Relaxed structures: Sr3ScIn12

In Sr3ScIn12, one In atom in 24 (site 3 of 5) was replaced by Cd or Pb. All runs used one cell of 32 atoms, in which the atoms and the lattice relaxed.

Sr3ScIn12 (P4/mmm), relaxed in PBEsol:
{"group": "P4/mmm", "cell": {"a": 4.696, "c": 18.62}, "sites": [["In", "1c", 0.5, 0.5, 0], ["In", "1d", 0.5, 0.5, 0.5], ["In", "2h", 0.5, 0.5, 0.253], ["In", "4i", 0, 0.5, 0.1294], ["In", "4i", 0, 0.5, 0.387], ["Sc", "1b", 0, 0, 0.5], ["Sr", "1a", 0, 0, 0], ["Sr", "2g", 0, 0, 0.2604]]}

Cd substituting for In (site 3 of 5) in Sr3ScIn12 (P4/mmm), 1 in 24, relaxed in PBEsol:
{"group": "I4mm", "cell": {"a": 6.634, "c": 37.267}, "sites": [["Cd", "2a", 0, 0, 0.1291], ["In", "2a", 0, 0, 0.2505], ["In", "2a", 0, 0, 0.3705], ["In", "2a", 0, 0, 0.5055], ["In", "2a", 0, 0, 0.6239], ["In", "2a", 0, 0, 0.7489], ["In", "2a", 0, 0, 0.8768], ["In", "2a", 0, 0, 0.9961], ["In", "8c", 0.2423, 0.2423, 0.0648], ["In", "8c", 0.2435, 0.2435, 0.4353], ["In", "8c", 0.2475, 0.2475, 0.8063], ["In", "8c", 0.2481, 0.2481, 0.1932], ["Sc", "4b", 0, 0.5, 0.25], ["Sr", "4b", 0, 0.5, 0.1301], ["Sr", "4b", 0, 0.5, 0.3698], ["Sr", "4b", 0, 0.5, 0.5]]}

Pb substituting for In (site 3 of 5) in Sr3ScIn12 (P4/mmm), 1 in 24, relaxed in PBEsol:
{"group": "I4mm", "cell": {"a": 6.647, "c": 37.463}, "sites": [["In", "2a", 0, 0, 0.0057], ["In", "2a", 0, 0, 0.2499], ["In", "2a", 0, 0, 0.3776], ["In", "2a", 0, 0, 0.4927], ["In", "2a", 0, 0, 0.6301], ["In", "2a", 0, 0, 0.751], ["In", "2a", 0, 0, 0.87], ["In", "8c", 0.2395, 0.2395, 0.564], ["In", "8c", 0.2414, 0.2414, 0.9348], ["In", "8c", 0.2479, 0.2479, 0.3066], ["In", "8c", 0.2487, 0.2487, 0.6945], ["Pb", "2a", 0, 0, 0.1232], ["Sc", "4b", 0, 0.5, 0.2505], ["Sr", "4b", 0, 0.5, 0.1305], ["Sr", "4b", 0, 0.5, 0.3696], ["Sr", "4b", 0, 0.5, 0.4996]]}
